Relaxed structures: Pd12AuSn3

One point defect at a time was put into Pd12AuSn3: Pd vacancy (site 2 of 5); Pd vacancy (site 3 of 5); Sn vacancy (site 1 of 2). The perfect cell has 32 atoms. Its lattice was held, and the atoms relaxed.

A neutral Pd vacancy (site 2 of 5) in Pd12AuSn3 (P4/mmm), 32-atom cell, relaxed in r2SCAN:
{"group": "I4/mmm", "cell": {"a": 5.66, "c": 31.776}, "sites": [["Au", "4d", 0, 0.5, 0.25], ["Pd", "2a", 0, 0, 0], ["Pd", "4e", 0, 0, 0.1238], ["Pd", "4e", 0, 0, 0.2501], ["Pd", "4e", 0, 0, 0.3766], ["Pd", "16m", 0.2479, 0.2479, 0.4392], ["Pd", "16m", 0.2498, 0.2498, 0.1868], ["Sn", "4c", 0, 0.5, 0], ["Sn", "8g", 0, 0.5, 0.1262]]}

A neutral Pd vacancy (site 2 of 5) in Pd12AuSn3 (P4/mmm), 32-atom cell, relaxed in PBEsol:
{"group": "I4/mmm", "cell": {"a": 5.614, "c": 31.58}, "sites": [["Au", "4d", 0, 0.5, 0.25], ["Pd", "2a", 0, 0, 0], ["Pd", "4e", 0, 0, 0.1242], ["Pd", "4e", 0, 0, 0.2501], ["Pd", "4e", 0, 0, 0.3762], ["Pd", "16m", 0.2483, 0.2483, 0.4388], ["Pd", "16m", 0.2498, 0.2498, 0.1873], ["Sn", "4c", 0, 0.5, 0], ["Sn", "8g", 0, 0.5, 0.1262]]}

A neutral Pd vacancy (site 3 of 5) in Pd12AuSn3 (P4/mmm), 32-atom cell, relaxed in r2SCAN:
{"group": "I4mm", "cell": {"a": 5.66, "c": 31.776}, "sites": [["Au", "4b", 0, 0.5, 0.4988], ["Pd", "2a", 0, 0, 0.125], ["Pd", "2a", 0, 0, 0.251], ["Pd", "2a", 0, 0, 0.375], ["Pd", "2a", 0, 0, 0.4991], ["Pd", "2a", 0, 0, 0.6253], ["Pd", "2a", 0, 0, 0.7515], ["Pd", "2a", 0, 0, 0.9989], ["Pd", "8c", 0.2475, 0.2475, 0.9353], ["Pd", "8c", 0.2475, 0.2475, 0.8152], ["Pd", "8c", 0.2492, 0.2492, 0.5621], ["Pd", "8c", 0.2499, 0.2499, 0.6877], ["Sn", "4b", 0, 0.5, 0.123], ["Sn", "4b", 0, 0.5, 0.2507], ["Sn", "4b", 0, 0.5, 0.3765]]}

A neutral Pd vacancy (site 3 of 5) in Pd12AuSn3 (P4/mmm), 32-atom cell, relaxed in PBEsol:
{"group": "I4mm", "cell": {"a": 5.614, "c": 31.58}, "sites": [["Au", "4b", 0, 0.5, 0.4989], ["Pd", "2a", 0, 0, 0.1248], ["Pd", "2a", 0, 0, 0.2508], ["Pd", "2a", 0, 0, 0.3751], ["Pd", "2a", 0, 0, 0.4993], ["Pd", "2a", 0, 0, 0.6251], ["Pd", "2a", 0, 0, 0.7513], ["Pd", "2a", 0, 0, 0.9991], ["Pd", "8c", 0.2478, 0.2478, 0.815], ["Pd", "8c", 0.2478, 0.2478, 0.936], ["Pd", "8c", 0.2491, 0.2491, 0.5617], ["Pd", "8c", 0.2499, 0.2499, 0.6875], ["Sn", "4b", 0, 0.5, 0.123], ["Sn", "4b", 0, 0.5, 0.2508], ["Sn", "4b", 0, 0.5, 0.3766]]}

A neutral Sn vacancy (site 1 of 2) in Pd12AuSn3 (P4/mmm), 32-atom cell, relaxed in r2SCAN:
{"group": "I4/mmm", "cell": {"a": 5.66, "c": 31.776}, "sites": [["Au", "4e", 0, 0, 0.25], ["Pd", "4c", 0, 0.5, 0], ["Pd", "4d", 0, 0.5, 0.25], ["Pd", "8g", 0, 0.5, 0.1239], ["Pd", "16m", 0.2493, 0.2493, 0.4385], ["Pd", "16m", 0.25, 0.25, 0.3135], ["Sn", "2a", 0, 0, 0], ["Sn", "4e", 0, 0, 0.1242], ["Sn", "4e", 0, 0, 0.376]]}

A neutral Sn vacancy (site 1 of 2) in Pd12AuSn3 (P4/mmm), 32-atom cell, relaxed in PBEsol:
{"group": "I4/mmm", "cell": {"a": 5.614, "c": 31.58}, "sites": [["Au", "4e", 0, 0, 0.2501], ["Pd", "4c", 0, 0.5, 0], ["Pd", "4d", 0, 0.5, 0.25], ["Pd", "8g", 0, 0.5, 0.124], ["Pd", "16m", 0.2487, 0.2487, 0.4387], ["Pd", "16m", 0.2499, 0.2499, 0.1869], ["Sn", "2a", 0, 0, 0], ["Sn", "4e", 0, 0, 0.1241], ["Sn", "4e", 0, 0, 0.3759]]}
